Relaxed structures: Hf2Pt5NiSi8

In Hf2Pt5NiSi8, a fraction x of the Hf atoms was replaced by V. Every composition used one cell of 16 atoms with 2 of these sites, and the atoms and the lattice relaxed.

Hf2Pt5NiSi8 (Pm), relaxed in PBEsol (VASP):
{"group": "Pm", "cell": {"a": 5.596, "b": 7.2, "c": 6.159, "beta": 90.12}, "sites": [["Hf", "1a", 0.5149, 0, 0.3163], ["Hf", "1b", 0.5142, 0.5, 0.317], ["Ni", "1a", 0.0067, 0, 0.207], ["Pt", "1b", 0.005, 0.5, 0.2079], ["Pt", "2c", 0.4955, 0.2511, 0.6812], ["Pt", "2c", 0.9841, 0.2458, 0.8068], ["Si", "1a", 0.16, 0, 0.583], ["Si", "1a", 0.6798, 0, 0.9181], ["Si", "1b", 0.1651, 0.5, 0.6012], ["Si", "1b", 0.672, 0.5, 0.9128], ["Si", "2c", 0.3069, 0.2456, 0.0624], ["Si", "2c", 0.8547, 0.2416, 0.418]]}

HfVPt5NiSi8 (Pm), relaxed in PBEsol (VASP):
{"group": "Pm", "cell": {"a": 5.537, "b": 6.846, "c": 6.233, "beta": 90.38}, "sites": [["Hf", "1b", 0.5097, 0.5, 0.3238], ["Ni", "1a", 0.0142, 0, 0.1915], ["Pt", "1b", 0.9988, 0.5, 0.2222], ["Pt", "2c", 0.4965, 0.256, 0.6839], ["Pt", "2c", 0.9922, 0.2222, 0.8024], ["Si", "1a", 0.1987, 0, 0.5485], ["Si", "1a", 0.6671, 0, 0.9417], ["Si", "1b", 0.1472, 0.5, 0.6061], ["Si", "1b", 0.6784, 0.5, 0.9267], ["Si", "2c", 0.3169, 0.2392, 0.0654], ["Si", "2c", 0.8315, 0.2166, 0.4193], ["V", "1a", 0.5117, 0, 0.2975]]}

V2Pt5NiSi8 (Pm), spin-polarized, relaxed in PBEsol (VASP):
{"group": "Pm", "cell": {"a": 5.502, "b": 6.721, "c": 6.146, "beta": 90.31}, "sites": [["Ni", "1a", 0.0068, 0, 0.2007], ["Pt", "1b", 0.0039, 0.5, 0.207], ["Pt", "2c", 0.4985, 0.2639, 0.6833], ["Pt", "2c", 0.9963, 0.2318, 0.8056], ["Si", "1a", 0.1905, 0, 0.5541], ["Si", "1a", 0.6675, 0, 0.9389], ["Si", "1b", 0.1683, 0.5, 0.5825], ["Si", "1b", 0.6681, 0.5, 0.9434], ["Si", "2c", 0.3224, 0.2452, 0.0739], ["Si", "2c", 0.8211, 0.2363, 0.417], ["V", "1a", 0.5116, 0, 0.3045], ["V", "1b", 0.5067, 0.5, 0.3094]]}
